Relaxed structures: SrGe2

Films of SrGe2 with (11-20) faces were cut to different thicknesses. Each has the bulk's composition, and bare surfaces. The in-plane lattice was held at the bulk's, and all atoms relaxed.

The (11-20) surface of SrGe2 (R-3m), 4.1 Å film, relaxed in r2SCAN (VASP):
12
Lattice="10.9298 0.0307 0 -1.564 6.9424 0 0 0 15.0505" pbc="T T F"
Ge 10.609 1.19 6.399
Sr 7.965 3.092 6.423
Sr 1.401 3.881 6.423
Ge -1.244 5.784 6.399
Ge 4.119 2.453 7.292
Ge 5.246 4.52 7.292
Ge 6.028 1.049 7.758
Ge 3.337 5.924 7.758
Sr 2.183 0.409 8.628
Sr 7.183 6.564 8.628
Ge -0.462 2.312 8.651
Ge 9.827 4.661 8.651

The (11-20) surface of SrGe2 (R-3m), 4.1 Å film, relaxed in PBEsol (VASP):
12
Lattice="10.7748 0.0084 0 -1.5558 6.9063 0 0 0 15.0505" pbc="T T F"
Ge 10.441 1.164 6.397
Sr 7.85 3.061 6.424
Sr 1.369 3.853 6.424
Ge -1.222 5.751 6.397
Ge 4.036 2.426 7.292
Ge 5.183 4.489 7.292
Ge 5.961 1.036 7.758
Ge 3.258 5.879 7.758
Sr 2.147 0.4 8.627
Sr 7.072 6.515 8.627
Ge -0.444 2.298 8.653
Ge 9.663 4.617 8.653

The (11-20) surface of SrGe2 (R-3m), 6.2 Å film, relaxed in r2SCAN (VASP):
18
Lattice="10.9298 0.0307 0 -1.564 6.9424 0 0 0 17.1011" pbc="T T F"
Ge 10.636 1.269 6.286
Ge -1.271 5.704 6.286
Sr 7.727 3.034 6.467
Sr 1.639 3.939 6.467
Ge 4.233 2.312 7.172
Ge 5.133 4.661 7.172
Sr 2.213 0.43 8.551
Ge 5.931 1.159 8.551
Ge -0.491 2.262 8.551
Ge 9.857 4.712 8.551
Ge 3.435 5.814 8.551
Sr 7.153 6.543 8.551
Ge 4.233 2.312 9.929
Ge 5.133 4.661 9.929
Sr 7.727 3.034 10.634
Sr 1.639 3.939 10.634
Ge 10.636 1.269 10.815
Ge -1.271 5.704 10.815

The (11-20) surface of SrGe2 (R-3m), 6.2 Å film, relaxed in PBEsol (VASP):
18
Lattice="10.7748 0.0084 0 -1.5558 6.9063 0 0 0 17.1011" pbc="T T F"
Ge 10.485 1.249 6.284
Ge -1.266 5.666 6.284
Sr 7.655 3.003 6.483
Sr 1.564 3.912 6.483
Ge 4.133 2.285 7.164
Ge 5.086 4.63 7.164
Sr 2.153 0.418 8.551
Ge 5.858 1.175 8.551
Ge -0.493 2.246 8.551
Ge 9.712 4.669 8.551
Ge 3.36 5.74 8.551
Sr 7.066 6.496 8.551
Ge 4.133 2.285 9.938
Ge 5.086 4.63 9.938
Sr 7.655 3.003 10.618
Sr 1.564 3.912 10.618
Ge 10.485 1.249 10.817
Ge -1.266 5.666 10.817

The (11-20) surface of SrGe2 (R-3m), 8.2 Å film, relaxed in r2SCAN (VASP):
24
Lattice="10.9298 0.0307 0 -1.564 6.9424 0 0 0 19.1516" pbc="T T F"
Ge 10.544 1.191 6.256
Ge -1.179 5.782 6.256
Sr 7.71 3.018 6.431
Sr 1.656 3.955 6.431
Ge 4.25 2.359 6.949
Ge 5.116 4.614 6.949
Sr 2.364 0.452 8.52
Ge -0.263 2.313 8.473
Ge 9.629 4.66 8.473
Sr 7.002 6.521 8.52
Ge 5.783 1.288 8.57
Ge 3.583 5.686 8.57
Ge 4.365 2.214 10.581
Sr 7.784 3.05 10.632
Sr 1.582 3.924 10.632
Ge 5.001 4.759 10.581
Ge 10.411 1.189 10.679
Ge -1.045 5.784 10.679
Ge 5.898 1.143 12.203
Ge 3.468 5.83 12.203
Sr 2.438 0.484 12.721
Sr 6.928 6.489 12.721
Ge -0.397 2.311 12.895
Ge 9.762 4.662 12.895

The (11-20) surface of SrGe2 (R-3m), 8.2 Å film, relaxed in PBEsol (VASP):
24
Lattice="10.7748 0.0084 0 -1.5558 6.9063 0 0 0 19.1516" pbc="T T F"
Ge 10.4 1.175 6.25
Ge -1.182 5.74 6.25
Sr 7.589 2.963 6.484
Sr 1.63 3.951 6.484
Ge 4.172 2.329 6.994
Ge 5.047 4.585 6.994
Sr 2.309 0.436 8.537
Ge -0.272 2.298 8.472
Ge 9.491 4.617 8.472
Sr 6.91 6.478 8.537
Ge 5.721 1.262 8.604
Ge 3.498 5.653 8.604
Ge 4.276 2.2 10.547
Ge 4.943 4.715 10.547
Sr 7.688 3.025 10.615
Sr 1.531 3.89 10.615
Ge 10.269 1.164 10.68
Ge -1.05 5.751 10.68
Ge 5.825 1.132 12.158
Ge 3.394 5.782 12.158
Sr 2.407 0.498 12.667
Sr 6.811 6.417 12.667
Ge -0.404 2.286 12.902
Ge 9.623 4.628 12.902
